Relaxed structures: MgTiPt6

In MgTiPt6, every Mg atom was replaced by Li, Ca, Cd or Hg. Each began in the structure of MgTiPt6, and the atoms and the lattice relaxed within its symmetry.

MgTiPt6 (P4/mmm), relaxed in PBEsol (VASP):
{"group": "P4/mmm", "cell": {"a": 3.903, "c": 7.782}, "sites": [["Mg", "1a", 0, 0, 0], ["Pt", "1c", 0.5, 0.5, 0], ["Pt", "1d", 0.5, 0.5, 0.5], ["Pt", "4i", 0, 0.5, 0.2556], ["Ti", "1b", 0, 0, 0.5]]}

LiTiPt6 (P4/mmm), relaxed in PBEsol (VASP):
{"group": "P4/mmm", "cell": {"a": 3.873, "c": 7.655}, "sites": [["Li", "1a", 0, 0, 0], ["Pt", "1c", 0.5, 0.5, 0], ["Pt", "1d", 0.5, 0.5, 0.5], ["Pt", "4i", 0, 0.5, 0.2492], ["Ti", "1b", 0, 0, 0.5]]}

CaTiPt6 (P4/mmm), relaxed in PBEsol (VASP):
{"group": "P4/mmm", "cell": {"a": 3.962, "c": 7.923}, "sites": [["Ca", "1a", 0, 0, 0], ["Pt", "1c", 0.5, 0.5, 0], ["Pt", "1d", 0.5, 0.5, 0.5], ["Pt", "4i", 0, 0.5, 0.2651], ["Ti", "1b", 0, 0, 0.5]]}

CdTiPt6 (P4/mmm), relaxed in PBEsol (VASP):
{"group": "P4/mmm", "cell": {"a": 3.938, "c": 7.86}, "sites": [["Cd", "1a", 0, 0, 0], ["Pt", "1c", 0.5, 0.5, 0], ["Pt", "1d", 0.5, 0.5, 0.5], ["Pt", "4i", 0, 0.5, 0.2616], ["Ti", "1b", 0, 0, 0.5]]}

HgTiPt6 (P4/mmm), relaxed in PBEsol (VASP):
{"group": "P4/mmm", "cell": {"a": 3.944, "c": 7.925}, "sites": [["Hg", "1a", 0, 0, 0], ["Pt", "1c", 0.5, 0.5, 0], ["Pt", "1d", 0.5, 0.5, 0.5], ["Pt", "4i", 0, 0.5, 0.2647], ["Ti", "1b", 0, 0, 0.5]]}
